Relaxed structures: BaVO3

In BaVO3, every Ba atom was replaced by Ca or Pb. Each began in the structure of BaVO3, and the atoms and the lattice relaxed within its symmetry.

BaVO3 (Pm-3m), spin-polarized, unstable to distortion according to a learned potential, relaxed in r2SCAN (VASP):
{"group": "Pm-3m", "cell": {"a": 3.939}, "sites": [["Ba", "1a", 0, 0, 0], ["O", "3c", 0, 0.5, 0.5], ["V", "1b", 0.5, 0.5, 0.5]]}

BaVO3 (Pm-3m), spin-polarized, unstable to distortion according to a learned potential, relaxed in LDA+U (GPAW):
{"group": "Pm-3m", "cell": {"a": 3.899}, "sites": [["Ba", "1a", 0, 0, 0], ["O", "3c", 0, 0.5, 0.5], ["V", "1b", 0.5, 0.5, 0.5]]}

CaVO3 (Pm-3m), spin-polarized, unstable to distortion according to a learned potential, relaxed in LDA+U (GPAW):
{"group": "Pm-3m", "cell": {"a": 3.748}, "sites": [["Ca", "1a", 0, 0, 0], ["O", "3c", 0, 0.5, 0.5], ["V", "1b", 0.5, 0.5, 0.5]]}

PbVO3 (Pm-3m), spin-polarized, unstable to distortion according to a learned potential, relaxed in LDA+U (GPAW):
{"group": "Pm-3m", "cell": {"a": 3.837}, "sites": [["O", "3c", 0, 0.5, 0.5], ["Pb", "1a", 0, 0, 0], ["V", "1b", 0.5, 0.5, 0.5]]}

PbVO3 (Pm-3m), held on the lattice of BaVO3, spin-polarized, relaxed in r2SCAN (VASP):
{"group": "Pm-3m", "cell": {"a": 3.938}, "sites": [["O", "3c", 0, 0.5, 0.5], ["Pb", "1a", 0, 0, 0], ["V", "1b", 0.5, 0.5, 0.5]]}

PbVO3 (Pm-3m), held on the lattice of BaVO3, spin-polarized, relaxed in PBEsol (VASP) (doubtful):
{"group": "Pm-3m", "cell": {"a": 3.898}, "sites": [["O", "3c", 0, 0.5, 0.5], ["Pb", "1a", 0, 0, 0], ["V", "1b", 0.5, 0.5, 0.5]]}

PbVO3 (Pm-3m), held on the lattice of BaVO3, spin-polarized, relaxed in LDA+U (GPAW):
{"group": "Pm-3m", "cell": {"a": 3.899}, "sites": [["O", "3c", 0, 0.5, 0.5], ["Pb", "1a", 0, 0, 0], ["V", "1b", 0.5, 0.5, 0.5]]}
